Orthorhombic HfTiPd2Cd2Zn2 from first principles

This crystal was derived from TiPdCdZn (Pmm2; itself made from AuCd by substitution) by making a 1 + 1 superlattice of Ti and Hf (001) planes (on the ordered crystal's own axes).

Method
PBEsol: plane-wave DFT (VASP), gave the structure
rSCAN: meta-GGA DFT (GPAW), at the PBEsol geometry

Computing times, on virtual CPUs of a shared server
Method | k-points | One run
PBEsol (VASP) | 13×8×4 | not given
rSCAN (GPAW) | 13×8×4 | 7 min on 8 CPUs
One run is the wall time to compute the 8-atom cell from scratch, at fixed geometry with those k-points, plus any analysis of its bands, orbitals and charges, which differs between methods.

The density of states is a broadened average over interpolated bands, and can be 20% or more from the value at the Fermi level itself. A review of the runs doubts the density of states, as the average over energy may be far from the value at the Fermi level itself, and can even change the other way.

Structure
The crystal is orthorhombic (Pmm2). Its primitive cell in POSCAR format:
HfTiPd2Cd2Zn2
1.0
3.2042 0 0
0 4.5985 0
0 0 9.0215
Hf Ti Zn Pd Cd
1 1 2 2 2
Direct
0 0 0.1364
0 0 0.6357
0.5 0.5 0.1079
0.5 0.5 0.6119
0.5 0 0.3998
0.5 0 0.8845
0 0.5 0.3654
0 0.5 0.8585

Properties
Property | PBEsol | rSCAN
Formation energy (eV/atom) | −0.237 | n/a
Volume per atom (Å³) | 16.62 | n/a
Density of states within 0.4 eV of E_F (states/eV per atom) | 0.67 | 0.61

It has no band gap in PBEsol.

Stability
The machine-learned potential PET-MAD-S 1.6 relaxes the crystal into a higher symmetry, or very nearly so.